Computed properties of IrCu7 (P4/mmm)

The starting structure is that of PtNi3 (Pm-3m), with Ni replaced by Cu and Pt replaced by equal parts of Ir and Cu in one ordered arrangement.

Method
PBEsol: plane-wave DFT (GPAW), gave the structure
SevenNet-l3i5: machine-learned potential, relaxed for itself

Computing times, on virtual CPUs of a shared server
Method | k-points | One run
PBEsol (GPAW) | 11×11×6 | 1.7 min on 4 CPUs
SevenNet-l3i5 | n/a | under 1 s on 1 CPU
One run is the wall time to compute the 8-atom cell from scratch, at fixed geometry with those k-points, plus any analysis of its bands, orbitals and charges, which differs between methods.

The density of states is a broadened average over interpolated bands, and can be 20% or more from the value at the Fermi level itself.

Structure
The crystal is tetragonal, P4/mmm (No. 123), with a = 3.630 Å, c = 7.191 Å. Its sites are Cu 4i (0, 1/2, 0.256), 1c (1/2, 1/2, 0), 1d (1/2, 1/2, 1/2), 1b (0, 0, 1/2); Ir 1a (0, 0, 0).

Stability
At 0 K, SevenNet-l3i5 finds no imaginary vibration in a supercell of 32 atoms. In PBEsol it is unstable against its elements.

Properties
Method | Formation energy (eV/atom) | Volume per atom (Å³) | Bulk modulus (GPa) | Density of states at E_F (states/eV per atom)
PBEsol | 0.070 | 11.84 | n/a | 0.47
SevenNet-l3i5 | 0.099 | 12.32 | 163 | n/a

It has no band gap in PBEsol, and the states at the Fermi level are mainly Cu d and Ir d. The tight-binding model GFN1-xTB has no result, as it failed a test of convergence.